Relaxed structures: Ag4Al

In Ag4Al, one Ag atom in 24 was replaced by Zn, Pd or Au. All runs used one cell of 30 atoms, in which the atoms and the lattice relaxed.

Ag4Al (C2/m), relaxed in PBEsol:
{"group": "C2/m", "cell": {"a": 8.982, "b": 4.041, "c": 6.352, "beta": 134.99}, "sites": [["Ag", "4i", 0.1047, 0.5, 0.4038], ["Ag", "4i", 0.2016, 0, 0.8062], ["Al", "2a", 0, 0, 0]]}

Zn substituting for Ag in Ag4Al (C2/m), 1 in 24, relaxed in PBEsol:
30
Lattice="-3.1511 3.1793 -6.0359 3.1511 -3.1793 -6.0359 -6.3387 -6.3955 0" pbc="T T T"
Ag -5.622 -4.493 -10.096
Al -3.158 -3.172 -10.024
Ag -0.671 -1.913 -10.046
Ag 1.287 -2.512 -8.058
Al -6.338 -6.386 -8.047
Ag -3.835 -5.108 -8.016
Ag -7.607 -3.869 -8.039
Ag -1.287 -3.864 -8.037
Ag -5.094 -2.527 -8.043
Ag -2.523 -1.289 -8.027
Ag -4.457 -7.05 -6.036
Ag -1.832 -5.775 -6.036
Ag -5.689 -4.46 -6.036
Ag 0.659 -4.444 -6.036
Al -3.16 -3.203 -6.036
Al 3.125 -3.192 -6.036
Zn -6.972 -1.993 -6.036
Ag -0.659 -1.902 -6.036
Ag -4.514 -0.684 -6.036
Ag -1.903 0.656 -6.036
Ag -3.835 -5.108 -4.056
Al -6.338 -6.386 -4.025
Ag -7.607 -3.869 -4.033
Ag -1.287 -3.864 -4.035
Ag -5.094 -2.527 -4.029
Ag 1.287 -2.512 -4.014
Ag -2.523 -1.289 -4.044
Ag -5.622 -4.493 -1.976
Al -3.158 -3.172 -2.048
Ag -0.671 -1.913 -2.026

Zn substituting for Ag in Ag4Al (C2/m), 1 in 24, relaxed in r2SCAN:
30
Lattice="-3.1866 3.2029 -6.1177 3.1866 -3.2029 -6.1177 -6.3841 -6.4173 0" pbc="T T T"
Ag -5.662 -4.507 -10.232
Al -3.183 -3.194 -10.173
Ag -0.677 -1.92 -10.184
Al -6.386 -6.406 -8.159
Ag -5.134 -2.529 -8.153
Ag 1.305 -2.521 -8.166
Ag -3.866 -5.123 -8.123
Ag -7.671 -3.877 -8.146
Ag -1.29 -3.889 -8.147
Ag -2.539 -1.299 -8.141
Ag -4.491 -7.078 -6.118
Ag -1.839 -5.796 -6.118
Ag -5.734 -4.471 -6.118
Ag 0.684 -4.468 -6.118
Al -3.179 -3.215 -6.118
Al 3.177 -3.204 -6.118
Zn -7.038 -1.974 -6.118
Ag -0.667 -1.909 -6.118
Ag -4.553 -0.688 -6.118
Ag -1.924 0.662 -6.118
Al -6.386 -6.406 -4.076
Ag -3.866 -5.123 -4.112
Ag -7.671 -3.877 -4.089
Ag -1.29 -3.889 -4.088
Ag -5.134 -2.529 -4.082
Ag 1.305 -2.521 -4.069
Ag -2.539 -1.299 -4.094
Al -3.183 -3.194 -2.062
Ag -0.677 -1.92 -2.051
Ag -5.662 -4.507 -2.003

Pd substituting for Ag in Ag4Al (C2/m), 1 in 24, relaxed in PBEsol:
30
Lattice="-3.2285 3.1544 -6.07 3.2285 -3.1544 -6.07 -6.3553 -6.2078 0" pbc="T T T"
Al -3.208 -3.181 -10.217
Ag -5.722 -4.351 -10.116
Ag -0.645 -1.85 -10.136
Ag -3.837 -4.949 -8.104
Ag -1.24 -3.789 -8.103
Ag -7.644 -3.707 -8.087
Ag 1.292 -2.476 -8.095
Ag -5.104 -2.438 -8.084
Ag -2.52 -1.274 -8.123
Al -0.012 0.001 -8.096
Ag -4.456 -6.865 -6.07
Ag -1.917 -5.565 -6.07
Ag 0.721 -4.4 -6.07
Ag -5.722 -4.326 -6.07
Al -3.179 -3.112 -6.07
Al -9.45 -2.99 -6.07
Ag -0.67 -1.869 -6.07
Pd -7.064 -1.724 -6.07
Ag -4.442 -0.638 -6.07
Ag -1.924 0.661 -6.07
Ag -7.644 -3.707 -4.053
Ag -5.104 -2.438 -4.056
Ag -3.837 -4.949 -4.036
Ag -1.24 -3.789 -4.037
Ag 1.292 -2.476 -4.045
Ag -2.52 -1.274 -4.017
Al -0.012 0.001 -4.044
Ag -5.722 -4.351 -2.024
Ag -0.645 -1.85 -2.004
Al -3.208 -3.181 -1.923

Pd substituting for Ag in Ag4Al (C2/m), 1 in 24, relaxed in r2SCAN:
30
Lattice="-3.2745 3.1783 -6.1488 3.2745 -3.1783 -6.1488 -6.4079 -6.2159 0" pbc="T T T"
Al -3.237 -3.192 -10.361
Ag -0.65 -1.85 -10.272
Ag -5.773 -4.358 -10.245
Ag -3.869 -4.952 -8.21
Ag -1.24 -3.81 -8.211
Ag -7.717 -3.702 -8.19
Ag 1.313 -2.486 -8.203
Ag -5.154 -2.43 -8.188
Ag -2.54 -1.282 -8.233
Al -0.014 0.001 -8.2
Ag -4.489 -6.888 -6.149
Ag -1.929 -5.576 -6.149
Ag 0.746 -4.426 -6.149
Ag -5.77 -4.331 -6.149
Al -3.205 -3.117 -6.149
Al -9.527 -2.967 -6.149
Ag -0.678 -1.874 -6.149
Pd -7.145 -1.689 -6.149
Ag -4.487 -0.634 -6.149
Ag -1.946 0.671 -6.149
Ag -3.869 -4.952 -4.087
Ag -1.24 -3.81 -4.087
Ag -7.717 -3.702 -4.108
Ag 1.313 -2.486 -4.095
Ag -5.154 -2.43 -4.11
Ag -2.54 -1.282 -4.065
Al -0.014 0.001 -4.098
Ag -5.773 -4.358 -2.053
Ag -0.65 -1.85 -2.026
Al -3.237 -3.192 -1.937

Au substituting for Ag in Ag4Al (C2/m), 1 in 24, relaxed in PBEsol:
30
Lattice="-3.1993 3.1728 -6.0646 3.1993 -3.1728 -6.0646 -6.3586 -6.3059 0" pbc="T T T"
Ag -5.719 -4.415 -10.097
Al -3.185 -3.183 -10.142
Ag -0.659 -1.887 -10.12
Ag -3.846 -5.034 -8.089
Ag -7.649 -3.797 -8.09
Ag -1.263 -3.828 -8.096
Ag -5.076 -2.492 -8.09
Ag 1.285 -2.503 -8.083
Ag -2.507 -1.275 -8.099
Al -0.007 -0.002 -8.088
Ag -4.469 -6.966 -6.065
Ag -1.922 -5.63 -6.065
Ag -5.705 -4.408 -6.065
Ag 0.682 -4.445 -6.065
Al -3.166 -3.159 -6.065
Al -9.513 -3.11 -6.065
Ag -0.669 -1.897 -6.065
Au -7.047 -1.819 -6.065
Ag -4.433 -0.661 -6.065
Ag -1.903 0.664 -6.065
Ag -3.846 -5.034 -4.04
Ag -7.649 -3.797 -4.039
Ag -1.263 -3.828 -4.033
Ag -5.076 -2.492 -4.039
Ag 1.285 -2.503 -4.047
Ag -2.507 -1.275 -4.03
Al -0.007 -0.002 -4.041
Ag -5.719 -4.415 -2.032
Al -3.185 -3.183 -1.987
Ag -0.659 -1.887 -2.009

Au substituting for Ag in Ag4Al (C2/m), 1 in 24, relaxed in r2SCAN:
30
Lattice="-3.2395 3.2053 -6.1204 3.2395 -3.2053 -6.1204 -6.4184 -6.3503 0" pbc="T T T"
Ag -5.778 -4.447 -10.185
Al -3.216 -3.215 -10.247
Ag -0.665 -1.896 -10.217
Ag -3.883 -5.065 -8.164
Ag -1.271 -3.863 -8.174
Ag -7.731 -3.816 -8.162
Ag -5.123 -2.506 -8.163
Ag 1.306 -2.525 -8.158
Ag -2.53 -1.29 -8.176
Al -0.008 -0.002 -8.163
Ag -4.514 -7.022 -6.12
Ag -1.939 -5.666 -6.12
Ag 0.699 -4.489 -6.12
Ag -5.761 -4.442 -6.12
Al -3.192 -3.182 -6.12
Al -9.597 -3.115 -6.12
Ag -0.676 -1.909 -6.12
Au -7.128 -1.804 -6.12
Ag -4.478 -0.664 -6.12
Ag -1.921 0.672 -6.12
Ag -3.883 -5.065 -4.077
Ag -1.271 -3.863 -4.067
Ag -7.731 -3.816 -4.079
Ag -5.123 -2.506 -4.078
Ag 1.306 -2.525 -4.083
Ag -2.53 -1.29 -4.065
Al -0.008 -0.002 -4.078
Ag -5.778 -4.447 -2.056
Al -3.216 -3.215 -1.994
Ag -0.665 -1.896 -2.024
